Crystal record: PdRu8 (I4/mmm)

PdRu8 was built from PtNi8 (I4/mmm) by replacing Ni by Ru, then replacing Pt by Pd.

How was it computed?
Structure relaxed by r2SCAN in our DFT code. Relaxed separately: the hybrid HSE06 (our DFT code) and PBEsol (our DFT code).

Computing times, on virtual CPUs of a shared AMD EPYC server
Method | k-points | One run
r2SCAN (our DFT code) | 9×9×9 | 57 s on 1 CPU
PBEsol (our DFT code) | 9×9×9 | 46 s on 1 CPU
MVS (VASP) | 9×9×9 | not given
r2SCAN+SOC (our DFT code) | 9×9×9 | 77 s on 2 CPUs
HSE06 (our DFT code) | 9×9×9 | 32 s on 16 CPUs
One run is the wall time to compute the 9-atom cell from scratch, at fixed geometry with those k-points, plus any analysis of its bands, orbitals and charges, which differs between methods.

HSE06 tends to make a metal's bands too wide and its moments too large, so a GGA is often nearer to measurement. The density of states is a broadened average over interpolated bands, and can be 20% or more from the value at the Fermi level itself.

Where are the atoms?
The crystal is tetragonal (I4/mmm). Its primitive cell in extended XYZ format, in Å:
9
Lattice="-4.0296 4.0296 1.8963 4.0296 -4.0296 1.8963 4.0296 4.0296 -1.8963" pbc="T T T"
Ru 2.649 2.649 0
Ru 1.381 1.381 1.896
Ru 1.381 -1.381 1.896
Ru -1.381 1.381 1.896
Ru 2.722 0 0
Ru 5.337 0 0
Ru 0 2.722 0
Ru 0 5.337 0
Pd 0 0 0

What does the calculation predict?
Formation energy (eV/atom): r2SCAN gives 0.134, HSE06 gives 0.160, PBEsol gives 0.123
Volume per atom (Å³): r2SCAN gives 13.69, HSE06 gives 13.41, PBEsol gives 13.49
Bulk modulus (GPa): r2SCAN gives 307, HSE06 gives 323, PBEsol gives 320
Density of states at E_F (states/eV per atom): r2SCAN gives 1.04, HSE06 gives 0.84, PBEsol gives 1.05
Shear modulus (GPa): r2SCAN gives 183, HSE06 gives 199, PBEsol gives 192
Debye temperature from elasticity (K): r2SCAN gives 532, HSE06 gives 553, PBEsol gives 544

It has no band gap in r2SCAN, and the states at the Fermi level are mainly Ru d. It has none in HSE06 either. The tight-binding model GFN1-xTB disagrees on the shear modulus, giving 84 GPa.

What is known of its stability?
At 0 K, PBEsol finds no imaginary vibration at the zone centre. In r2SCAN it is unstable against its elements.